Relaxed structures: In2PAs

In In2PAs, a fraction x of the In atoms was replaced by Ga. Every composition used one cell of 12 atoms with 6 of these sites, and the atoms and the lattice relaxed.

In2PAs (Cm), relaxed in PBEsol (VASP):
{"group": "Cm", "cell": {"a": 15.668, "b": 4.225, "c": 10.079, "beta": 105.71}, "sites": [["As", "2a", 0.0984, 0.5, 0.0657], ["As", "2a", 0.2647, 0, 0.4052], ["As", "2a", 0.4859, 0.5, 0.3496], ["In", "2a", 0.056, 0, 0.619], ["In", "2a", 0.1109, 0, 0.2223], ["In", "2a", 0.2255, 0.5, 0.9404], ["In", "2a", 0.2777, 0.5, 0.5621], ["In", "2a", 0.387, 0, 0.2707], ["In", "2a", 0.4423, 0, 0.8856], ["P", "2a", 0.1521, 0.5, 0.6817], ["P", "2a", 0.3196, 0, 0.0096], ["P", "2a", 0.4299, 0.5, 0.738]]}

In2PAs (Cm), relaxed in SCAN (VASP):
{"group": "Cm", "cell": {"a": 15.703, "b": 4.231, "c": 10.083, "beta": 105.83}, "sites": [["As", "2a", 0.098, 0.5, 0.0662], ["As", "2a", 0.2651, 0, 0.406], ["As", "2a", 0.4856, 0.5, 0.348], ["In", "2a", 0.0561, 0, 0.6177], ["In", "2a", 0.1115, 0, 0.2228], ["In", "2a", 0.2244, 0.5, 0.941], ["In", "2a", 0.2787, 0.5, 0.5637], ["In", "2a", 0.3866, 0, 0.2703], ["In", "2a", 0.4421, 0, 0.886], ["P", "2a", 0.1521, 0.5, 0.6811], ["P", "2a", 0.3189, 0, 0.0085], ["P", "2a", 0.431, 0.5, 0.7387]]}

In2PAs (Cm), relaxed in PBE (CP2K):
{"group": "Cm", "cell": {"a": 15.956, "b": 4.299, "c": 10.266, "beta": 105.72}, "sites": [["As", "2a", 0.0982, 0.5, 0.0656], ["As", "2a", 0.2646, 0, 0.405], ["As", "2a", 0.4859, 0.5, 0.3495], ["In", "2a", 0.056, 0, 0.619], ["In", "2a", 0.1109, 0, 0.2223], ["In", "2a", 0.2254, 0.5, 0.9404], ["In", "2a", 0.2778, 0.5, 0.5622], ["In", "2a", 0.387, 0, 0.2707], ["In", "2a", 0.4422, 0, 0.8856], ["P", "2a", 0.1523, 0.5, 0.682], ["P", "2a", 0.3196, 0, 0.0097], ["P", "2a", 0.4299, 0.5, 0.7379]]}

In5GaP3As3 (Cm), relaxed in PBEsol (VASP):
{"group": "Cm", "cell": {"a": 15.52, "b": 4.173, "c": 9.942, "beta": 105.74}, "sites": [["As", "2a", 0.0986, 0.5, 0.0666], ["As", "2a", 0.269, 0, 0.3966], ["As", "2a", 0.4759, 0.5, 0.3425], ["Ga", "2a", 0.3863, 0, 0.2705], ["In", "2a", 0.0548, 0, 0.6156], ["In", "2a", 0.1085, 0, 0.2245], ["In", "2a", 0.2279, 0.5, 0.9443], ["In", "2a", 0.2797, 0.5, 0.5572], ["In", "2a", 0.4419, 0, 0.889], ["P", "2a", 0.1541, 0.5, 0.6802], ["P", "2a", 0.3233, 0, 0.0237], ["P", "2a", 0.4299, 0.5, 0.7393]]}

In5GaP3As3 (Cm), relaxed in SCAN (VASP):
{"group": "Cm", "cell": {"a": 15.537, "b": 4.175, "c": 9.966, "beta": 105.85}, "sites": [["As", "2a", 0.0983, 0.5, 0.0663], ["As", "2a", 0.2692, 0, 0.3958], ["As", "2a", 0.477, 0.5, 0.3439], ["Ga", "2a", 0.3869, 0, 0.2708], ["In", "2a", 0.0548, 0, 0.6177], ["In", "2a", 0.1081, 0, 0.2237], ["In", "2a", 0.2269, 0.5, 0.9436], ["In", "2a", 0.2803, 0.5, 0.5558], ["In", "2a", 0.4412, 0, 0.8896], ["P", "2a", 0.1547, 0.5, 0.6794], ["P", "2a", 0.3227, 0, 0.0235], ["P", "2a", 0.4298, 0.5, 0.7399]]}

In2Ga4P3As3 (Cm), relaxed in PBEsol (VASP):
{"group": "Cm", "cell": {"a": 14.968, "b": 4.004, "c": 9.583, "beta": 105.7}, "sites": [["As", "2a", 0.0928, 0.5, 0.0745], ["As", "2a", 0.2637, 0, 0.3844], ["As", "2a", 0.4856, 0.5, 0.3526], ["Ga", "2a", 0.0522, 0, 0.6183], ["Ga", "2a", 0.1071, 0, 0.2246], ["Ga", "2a", 0.3914, 0, 0.2689], ["Ga", "2a", 0.446, 0, 0.8874], ["In", "2a", 0.2252, 0.5, 0.9448], ["In", "2a", 0.2773, 0.5, 0.5588], ["P", "2a", 0.1428, 0.5, 0.6755], ["P", "2a", 0.3304, 0, 0.0142], ["P", "2a", 0.4354, 0.5, 0.7462]]}

In2Ga4P3As3 (Cm), relaxed in SCAN (VASP):
{"group": "Cm", "cell": {"a": 14.983, "b": 4.006, "c": 9.618, "beta": 105.78}, "sites": [["As", "2a", 0.0927, 0.5, 0.0736], ["As", "2a", 0.2635, 0, 0.3842], ["As", "2a", 0.4865, 0.5, 0.3528], ["Ga", "2a", 0.0518, 0, 0.6178], ["Ga", "2a", 0.1071, 0, 0.2235], ["Ga", "2a", 0.3923, 0, 0.2713], ["Ga", "2a", 0.4455, 0, 0.8875], ["In", "2a", 0.2253, 0.5, 0.9448], ["In", "2a", 0.2765, 0.5, 0.5568], ["P", "2a", 0.1432, 0.5, 0.6763], ["P", "2a", 0.3306, 0, 0.0164], ["P", "2a", 0.4348, 0.5, 0.7451]]}

In2Ga4P3As3 (Cm), relaxed in PBE (CP2K):
{"group": "Cm", "cell": {"a": 15.232, "b": 4.074, "c": 9.755, "beta": 105.67}, "sites": [["As", "2a", 0.0921, 0.5, 0.0706], ["As", "2a", 0.2626, 0, 0.3828], ["As", "2a", 0.4877, 0.5, 0.3543], ["Ga", "2a", 0.0524, 0, 0.6212], ["Ga", "2a", 0.1064, 0, 0.2196], ["Ga", "2a", 0.3933, 0, 0.2736], ["Ga", "2a", 0.4442, 0, 0.8858], ["In", "2a", 0.227, 0.5, 0.9459], ["In", "2a", 0.2757, 0.5, 0.5563], ["P", "2a", 0.1434, 0.5, 0.6776], ["P", "2a", 0.3315, 0, 0.0177], ["P", "2a", 0.4336, 0.5, 0.7445]]}

InGa5P3As3 (Cm), relaxed in SCAN (VASP):
{"group": "Cm", "cell": {"a": 14.762, "b": 3.965, "c": 9.508, "beta": 105.98}, "sites": [["As", "2a", 0.1036, 0.5, 0.075], ["As", "2a", 0.2639, 0, 0.4061], ["As", "2a", 0.4865, 0.5, 0.3466], ["Ga", "2a", 0.0581, 0, 0.6144], ["Ga", "2a", 0.1126, 0, 0.2249], ["Ga", "2a", 0.2243, 0.5, 0.944], ["Ga", "2a", 0.2754, 0.5, 0.5594], ["Ga", "2a", 0.387, 0, 0.2744], ["In", "2a", 0.4412, 0, 0.8843], ["P", "2a", 0.1539, 0.5, 0.6848], ["P", "2a", 0.3144, 0, 0.0167], ["P", "2a", 0.4292, 0.5, 0.7194]]}

Ga2PAs (Cm), relaxed in PBEsol (VASP):
{"group": "Cm", "cell": {"a": 14.552, "b": 3.913, "c": 9.347, "beta": 105.91}, "sites": [["As", "2a", 0.0984, 0.5, 0.0655], ["As", "2a", 0.2647, 0, 0.4053], ["As", "2a", 0.4859, 0.5, 0.349], ["Ga", "2a", 0.056, 0, 0.6195], ["Ga", "2a", 0.1109, 0, 0.2222], ["Ga", "2a", 0.2256, 0.5, 0.9403], ["Ga", "2a", 0.2779, 0.5, 0.5629], ["Ga", "2a", 0.3867, 0, 0.2704], ["Ga", "2a", 0.4418, 0, 0.8854], ["P", "2a", 0.1525, 0.5, 0.6821], ["P", "2a", 0.3197, 0, 0.0094], ["P", "2a", 0.43, 0.5, 0.7379]]}

Ga2PAs (Cm), relaxed in SCAN (VASP):
{"group": "Cm", "cell": {"a": 14.576, "b": 3.918, "c": 9.369, "beta": 106.0}, "sites": [["As", "2a", 0.099, 0.5, 0.0663], ["As", "2a", 0.2643, 0, 0.4049], ["As", "2a", 0.4855, 0.5, 0.3484], ["Ga", "2a", 0.0558, 0, 0.6191], ["Ga", "2a", 0.1101, 0, 0.2216], ["Ga", "2a", 0.2252, 0.5, 0.9396], ["Ga", "2a", 0.2788, 0.5, 0.5624], ["Ga", "2a", 0.3861, 0, 0.2706], ["Ga", "2a", 0.4426, 0, 0.8874], ["P", "2a", 0.1527, 0.5, 0.6815], ["P", "2a", 0.3195, 0, 0.0093], ["P", "2a", 0.4306, 0.5, 0.7392]]}
